Crystal record: Cs2MgZnF6 (Fm-3m)

Cs2MgZnF6 was built from KMgF3 (Pm-3m) by replacing K by Cs, then replacing 50% of the Mg by Zn in an ordered pattern.

How was it computed?
Structure relaxed by PBEsol in the program Quantum ESPRESSO. Also run on that structure: the hybrid HSEsol (VASP). Relaxed separately: the machine-learned potential PET-MAD-S 1.6.

Computing times, on virtual CPUs of a shared Intel Xeon server
Method | k-points | One run
PBEsol (Quantum ESPRESSO) | 6×6×6 | 2.8 min on 1 CPU
r2SCAN (GPAW) | 6×6×6 | not given
HSEsol (VASP) | 3×3×3 | not given
PET-MAD-S 1.6 | n/a | under 1 s on 1 CPU
One run is the wall time to compute the 10-atom cell from scratch, at fixed geometry with those k-points, plus any analysis of its bands, orbitals and charges, which differs between methods.

Where are the atoms?
The crystal is cubic (Fm-3m). Its primitive cell in JSON:
{"lattice_angstrom": [[4.1848, 0.0, 4.1848], [0.0, 4.1848, 4.1848], [-4.1848, 0.0, 4.1848]], "species": ["F", "F", "F", "F", "F", "F", "Zn", "Mg", "Cs", "Cs"], "fractional": [[0.7481, 0.5038, 0.7481], [0.2519, 0.4962, 0.2519], [0.2519, 0.0, 0.2519], [0.7481, 0.0, 0.7481], [0.2519, 0.0, 0.7481], [0.7481, 0.0, 0.2519], [0.0, 0.0, 0.0], [0.5, 0.0, 0.5], [0.25, 0.5, 0.75], [0.75, 0.5, 0.25]]}

Mg has 6 F at 2.08 Å; Zn has 6 F at 2.11 Å.

What does the calculation predict?
Property | Method and value
Band gap (eV) | PBEsol gives 5.41, HSEsol gives 7.61
Formation energy (eV/atom) | PBEsol gives −2.864, PET-MAD-S 1.6 gives −3.125
Volume per atom (Å³) | PBEsol gives 14.66, PET-MAD-S 1.6 gives 14.85
Mean static permittivity | PBEsol gives 8.3
Bulk modulus (GPa) | PBEsol gives 74, PET-MAD-S 1.6 gives 74
Harmonic-mean electron mass (m_e) | PBEsol gives 0.476

In PBEsol the gap is indirect; the valence edge is mainly F p.

What is known of its stability?
At 0 K, PBEsol finds no imaginary vibration at the zone centre.